Relaxed structures: CdHfO3

One point defect at a time was put into CdHfO3: O vacancy (site 3 of 6); Hf vacancy (7-fold site); H interstitial. The perfect cell has 30 atoms. Its lattice was held, and the atoms relaxed.

CdHfO3 (Cm), relaxed in PBE:
{"group": "Cm", "cell": {"a": 13.885, "b": 3.305, "c": 5.621, "beta": 90.26}, "sites": [["Cd", "2a", 0.0453, 0, 0.8384], ["Cd", "2a", 0.3196, 0, 0.7911], ["Hf", "2a", 0.1801, 0.5, 0.2872], ["Hf", "2a", 0.452, 0.5, 0.3349], ["O", "2a", 0.0335, 0.5, 0.1528], ["O", "2a", 0.1209, 0, 0.484], ["O", "2a", 0.1965, 0, 0.052], ["O", "2a", 0.3055, 0.5, 0.4711], ["O", "2a", 0.3877, 0.5, 0.0167], ["O", "2a", 0.459, 0, 0.5717]]}

A neutral O vacancy (site 3 of 6) in CdHfO3 (Cm), 30-atom cell, relaxed in PBE:
29
Lattice="0.7276 3.3047 -5.5739 -6.8881 -1.6524 -0.8669 -0.7276 6.6094 5.5739" pbc="T T T"
Cd -0.045 3.39 -4.784
Cd -3.577 2.795 -4.577
O -5.914 3.282 -3.994
O -3.876 4.939 -3.181
O -1.389 3.352 -2.869
Hf -6.193 1.653 -2.709
Hf -5.947 4.918 -2.616
Hf -2.337 4.989 -1.887
Hf -2.458 1.674 -1.842
O -4.543 1.732 -1.601
O -0.313 8.191 -0.964
O -0.483 1.85 -0.825
O -0.314 4.917 -0.821
O -5.501 8.353 -0.818
O -5.269 4.989 -0.733
O -2.64 -0.025 -0.595
O -2.705 3.389 -0.564
O -2.648 6.63 -0.62
Cd -4.602 3.238 0.561
Cd -4.519 6.686 0.702
Cd -0.794 6.713 0.831
Cd -0.906 3.348 0.882
O -6.63 3.227 1.52
O -6.685 6.624 1.607
O -4.622 4.925 2.459
O -2.078 3.273 2.705
O -2.016 6.639 2.757
Hf -6.73 4.923 2.878
Hf -2.995 4.967 3.674

A neutral Hf vacancy (7-fold site) in CdHfO3 (Cm), 30-atom cell, spin-polarized, relaxed in PBE:
29
Lattice="0.7276 3.3047 -5.5739 -6.8881 -1.6524 -0.8669 -0.7276 6.6094 5.5739" pbc="T T T"
Cd -3.787 3.23 -4.802
O -6.024 3.656 -4.478
Cd -0.048 3.361 -4.277
O -3.672 1.625 -3.291
O -3.961 4.978 -3.229
Hf -6.207 4.91 -2.886
O -1.722 3.306 -2.757
Hf -2.508 4.975 -1.729
Hf -2.496 1.647 -1.618
O -4.774 4.885 -1.261
O -0.298 8.185 -1.019
O -0.463 1.477 -0.899
O -0.446 5.202 -0.865
Cd -6.858 1.689 -0.733
O -4.479 1.658 -0.687
O -5.467 8.286 -0.693
O -2.603 -0.16 -0.355
O -2.851 6.7 -0.429
O -2.534 3.394 -0.338
Cd -4.737 6.612 0.673
Cd -4.44 3.41 0.812
Cd -1.011 6.531 0.879
O -6.804 6.349 1.275
O -6.664 3.357 1.428
O -4.705 5.019 2.502
O -2.281 3.27 2.821
O -2.188 6.594 2.846
Hf -6.896 4.98 2.929
Hf -3.045 4.947 3.761

A neutral H interstitial in CdHfO3 (Cm), 30-atom cell, relaxed in PBE:
31
Lattice="0.7276 3.3047 -5.5739 -6.8881 -1.6524 -0.8669 -0.7276 6.6094 5.5739" pbc="T T T"
Cd -3.801 3.331 -4.864
Cd -0.134 3.38 -4.719
O -5.877 3.289 -3.965
O -3.876 1.662 -3.078
O -3.843 4.99 -3.094
O -1.302 3.294 -2.8
Hf -6.005 4.961 -2.674
Hf -5.982 1.633 -2.602
Hf -2.23 4.982 -1.866
Hf -2.312 1.72 -1.822
O -0.272 1.5 -0.968
O -4.631 8.261 -0.992
O -0.301 4.919 -0.903
O -0.336 8.462 -0.878
O -5.348 4.963 -0.801
O -5.367 1.6 -0.711
O -2.667 0.099 -0.573
O -2.675 3.32 -0.575
O -2.596 6.525 -0.448
Cd -4.658 6.617 0.539
Cd -4.548 3.283 0.617
Cd -0.612 6.643 0.836
Cd -0.8 3.323 0.874
O -6.612 3.353 1.628
O -6.606 6.568 1.6
H -2.809 6.389 1.805
O -4.413 4.957 2.237
O -2.247 6.583 2.582
O -2.014 3.359 2.856
Hf -6.545 4.947 2.975
Hf -3.215 4.927 3.871
